Relaxed structures: NbCl5

The crystal structure of NbCl5 was changed from I4/m to Cmcm, Immm or P21/c. The composition was held, and the atoms and the lattice relaxed within each structure's symmetry.

NbCl5 (I4/m), unstable to distortion according to a learned potential, relaxed in PBE+D3(BJ):
{"group": "I4/m", "cell": {"a": 8.017, "c": 4.96}, "sites": [["Cl", "2b", 0, 0, 0.5], ["Cl", "8h", 0.0783, 0.2784, 0], ["Nb", "2a", 0, 0, 0]]}

NbCl5 (I4/m), unstable to distortion according to a learned potential, relaxed in r2SCAN+D3(BJ)-ATM:
{"group": "I4/m", "cell": {"a": 8.001, "c": 4.964}, "sites": [["Cl", "2b", 0, 0, 0.5], ["Cl", "8h", 0.0784, 0.2783, 0], ["Nb", "2a", 0, 0, 0]]}

NbCl5 (Cmcm), unstable to distortion according to a learned potential, relaxed in PBE+D3(BJ):
{"group": "Cmcm", "cell": {"a": 4.39, "b": 12.629, "c": 11.206}, "sites": [["Cl", "4c", 0, 0.4107, 0.75], ["Cl", "8f", 0, 0.0698, 0.0942], ["Cl", "8f", 0, 0.3437, 0.1034], ["Nb", "4b", 0, 0.5, 0]]}

NbCl5 (Cmcm), unstable to distortion according to a learned potential, relaxed in r2SCAN+D3(BJ)-ATM:
{"group": "Cmcm", "cell": {"a": 4.42, "b": 12.63, "c": 11.139}, "sites": [["Cl", "4c", 0, 0.41, 0.75], ["Cl", "8f", 0, 0.0679, 0.0957], ["Cl", "8f", 0, 0.3429, 0.1012], ["Nb", "4b", 0, 0.5, 0]]}

NbCl5 (Immm), unstable to distortion according to a learned potential, relaxed in PBE+D3(BJ):
{"group": "Immm", "cell": {"a": 4.19, "b": 6.804, "c": 10.624}, "sites": [["Cl", "2d", 0, 0.5, 0], ["Cl", "4h", 0, 0.2909, 0.5], ["Cl", "4i", 0, 0, 0.215], ["Nb", "2a", 0, 0, 0]]}

NbCl5 (P21/c), relaxed in PBE+D3(BJ):
{"group": "P2_1/c", "cell": {"a": 6.666, "b": 12.006, "c": 10.059, "beta": 118.0}, "sites": [["Cl", "4e", 0.0054, 0.1218, 0.2539], ["Cl", "4e", 0.1182, 0.6525, 0.6364], ["Cl", "4e", 0.2216, 0.1258, 0.6758], ["Cl", "4e", 0.4057, 0.1071, 0.0742], ["Cl", "4e", 0.4698, 0.6689, 0.0409], ["Nb", "4e", 0.2093, 0.2191, 0.8662]]}

NbCl5 (P21/c), relaxed in r2SCAN+D3(BJ)-ATM:
{"group": "P2_1/c", "cell": {"a": 6.654, "b": 11.99, "c": 10.064, "beta": 117.93}, "sites": [["Cl", "4e", 0.0104, 0.12, 0.2582], ["Cl", "4e", 0.1151, 0.654, 0.6339], ["Cl", "4e", 0.2252, 0.128, 0.6792], ["Cl", "4e", 0.4077, 0.1075, 0.0757], ["Cl", "4e", 0.4657, 0.6683, 0.0373], ["Nb", "4e", 0.2128, 0.2205, 0.8695]]}
